Relaxed structures: SiH

Biaxial strain was applied to SiH in the (0001) plane. Positive strain is tensile. The atoms and the rest of the lattice relaxed, so that the only stress is the imposed one.

SiH (P-3m1), relaxed in LDA (GPAW):
{"group": "P-3m1", "cell": {"a": 3.847, "c": 4.629}, "sites": [["H", "2d", "1/3", "2/3", 0.4017], ["Si", "2d", "1/3", "2/3", 0.0764]]}

SiH (P-3m1), -1% biaxial strain in the (0001) plane, relaxed in r2SCAN+D3(BJ) (VASP) (doubtful):
{"group": "P-3m1", "cell": {"a": 3.822, "c": 4.989}, "sites": [["H", "2d", "1/3", "2/3", 0.3715], ["Si", "2d", "1/3", "2/3", 0.0734]]}

SiH (P-3m1), -1% biaxial strain in the (0001) plane, relaxed in rev-vdW-DF2 (VASP):
{"group": "P-3m1", "cell": {"a": 3.844, "c": 4.995}, "sites": [["H", "2d", "1/3", "2/3", 0.3744], ["Si", "2d", "1/3", "2/3", 0.0737]]}

SiH (P-3m1), -1% biaxial strain in the (0001) plane, relaxed in LDA (GPAW):
{"group": "P-3m1", "cell": {"a": 3.809, "c": 4.677}, "sites": [["H", "2d", "1/3", "2/3", 0.3995], ["Si", "2d", "1/3", "2/3", 0.0776]]}

SiH (P-3m1), -2% biaxial strain in the (0001) plane, relaxed in r2SCAN+D3(BJ) (VASP) (doubtful):
{"group": "P-3m1", "cell": {"a": 3.783, "c": 5.032}, "sites": [["H", "2d", "1/3", "2/3", 0.37], ["Si", "2d", "1/3", "2/3", 0.0746]]}

SiH (P-3m1), -2% biaxial strain in the (0001) plane, relaxed in rev-vdW-DF2 (VASP):
{"group": "P-3m1", "cell": {"a": 3.806, "c": 5.042}, "sites": [["H", "2d", "1/3", "2/3", 0.3727], ["Si", "2d", "1/3", "2/3", 0.0749]]}

SiH (P-3m1), -2% biaxial strain in the (0001) plane, relaxed in LDA (GPAW):
{"group": "P-3m1", "cell": {"a": 3.771, "c": 4.728}, "sites": [["H", "2d", "1/3", "2/3", 0.3972], ["Si", "2d", "1/3", "2/3", 0.0789]]}

SiH (P-3m1), -3% biaxial strain in the (0001) plane, relaxed in r2SCAN+D3(BJ) (VASP) (doubtful):
{"group": "P-3m1", "cell": {"a": 3.745, "c": 5.085}, "sites": [["H", "2d", "1/3", "2/3", 0.368], ["Si", "2d", "1/3", "2/3", 0.0757]]}

SiH (P-3m1), -3% biaxial strain in the (0001) plane, relaxed in rev-vdW-DF2 (VASP):
{"group": "P-3m1", "cell": {"a": 3.767, "c": 5.092}, "sites": [["H", "2d", "1/3", "2/3", 0.3708], ["Si", "2d", "1/3", "2/3", 0.076]]}

SiH (P-3m1), -3% biaxial strain in the (0001) plane, relaxed in LDA (GPAW):
{"group": "P-3m1", "cell": {"a": 3.732, "c": 4.784}, "sites": [["H", "2d", "1/3", "2/3", 0.3946], ["Si", "2d", "1/3", "2/3", 0.0802]]}

SiH (P-3m1), -3% biaxial strain in the (0001) plane, other dimensions held, relaxed in r2SCAN+D3(BJ) (VASP) (doubtful):
{"group": "P-3m1", "cell": {"a": 3.745, "c": 4.942}, "sites": [["H", "2d", "1/3", "2/3", 0.3779], ["Si", "2d", "1/3", "2/3", 0.0775]]}

SiH (P-3m1), -3% biaxial strain in the (0001) plane, other dimensions held, relaxed in rev-vdW-DF2 (VASP):
{"group": "P-3m1", "cell": {"a": 3.767, "c": 4.947}, "sites": [["H", "2d", "1/3", "2/3", 0.381], ["Si", "2d", "1/3", "2/3", 0.0779]]}

SiH (P-3m1), -3% biaxial strain in the (0001) plane, other dimensions held, relaxed in LDA (GPAW):
{"group": "P-3m1", "cell": {"a": 3.732, "c": 4.62}, "sites": [["H", "2d", "1/3", "2/3", 0.4077], ["Si", "2d", "1/3", "2/3", 0.0825]]}
